Relaxed structures: YSc3O6

One point defect at a time was put into YSc3O6: Sc vacancy (site 1 of 3); Sc vacancy (site 3 of 3). The perfect cell has 40 atoms. Its lattice was held, and the atoms relaxed.

YSc3O6 (R3), relaxed in PBE (VASP):
{"group": "R3", "cell": {"a": 5.48, "c": 14.502}, "sites": [["O", "9b", 0.0313, 0.3576, 0.4194], ["O", "9b", 0.0594, 0.696, 0.9168], ["Sc", "3a", 0, 0, 0.1451], ["Sc", "3a", 0, 0, 0.3569], ["Sc", "3a", 0, 0, 0.8532], ["Y", "3a", 0, 0, 0.6364]]}

A neutral Sc vacancy (site 1 of 3) in YSc3O6 (R3), 40-atom cell, spin-polarized, relaxed in PBE (VASP):
{"group": "R3", "cell": {"a": 10.96, "c": 14.502}, "sites": [["O", "9b", 0.0018, 0.8506, 0.7527], ["O", "9b", 0.0072, 0.3477, 0.7557], ["O", "9b", 0.0141, 0.6984, 0.5818], ["O", "9b", 0.0162, 0.796, 0.0853], ["O", "9b", 0.0179, 0.1952, 0.5814], ["O", "9b", 0.0208, 0.1649, 0.2619], ["O", "9b", 0.1694, 0.6857, 0.0854], ["O", "9b", 0.181, 0.0333, 0.92], ["Sc", "3a", 0, 0, 0.3387], ["Sc", "3a", 0, 0, 0.8533], ["Sc", "9b", 0.001, 0.5045, 0.1438], ["Sc", "9b", 0.0044, 0.4972, 0.8544], ["Sc", "9b", 0.0062, 0.5005, 0.3546], ["Y", "3a", 0, 0, 0.6347], ["Y", "9b", 0.0016, 0.5022, 0.6322]]}

A neutral Sc vacancy (site 3 of 3) in YSc3O6 (R3), 40-atom cell, spin-polarized, relaxed in PBE (VASP):
{"group": "R3", "cell": {"a": 10.96, "c": 14.502}, "sites": [["O", "9b", 0.0013, 0.8346, 0.7472], ["O", "9b", 0.0015, 0.3486, 0.7537], ["O", "9b", 0.0125, 0.6928, 0.5796], ["O", "9b", 0.0157, 0.8358, 0.0826], ["O", "9b", 0.017, 0.1519, 0.2501], ["O", "9b", 0.0171, 0.1978, 0.5864], ["O", "9b", 0.1519, 0.4501, 0.5828], ["O", "9b", 0.1739, 0.6861, 0.0861], ["Sc", "3a", 0, 0, 0.1455], ["Sc", "3a", 0, 0, 0.3584], ["Sc", "9b", 0.1622, 0.8274, 0.4754], ["Sc", "9b", 0.1644, 0.3341, 0.186], ["Sc", "9b", 0.1677, 0.3367, 0.6943], ["Y", "3a", 0, 0, 0.6625], ["Y", "9b", 0.1662, 0.8282, 0.9695]]}
